Relaxed structures: VCr2

In VCr2, every Cr atom was replaced by Mn, Fe or Co. Each began in the structure of VCr2, and the atoms and the lattice relaxed within its symmetry.

VCr2 (P-3m1), unstable to distortion according to a learned potential, relaxed in PBEsol (VASP):
{"group": "P-3m1", "cell": {"a": 2.715, "c": 5.659}, "sites": [["Cr", "2d", "1/3", "2/3", 0.6569], ["V", "1a", 0, 0, 0]]}

VCo2 (P-3m1), held on the lattice of VCr2, spin-polarized, relaxed in PBEsol (VASP):
{"group": "P-3m1", "cell": {"a": 2.715, "c": 5.659}, "sites": [["Co", "2d", "1/3", "2/3", 0.6743], ["V", "1a", 0, 0, 0]]}
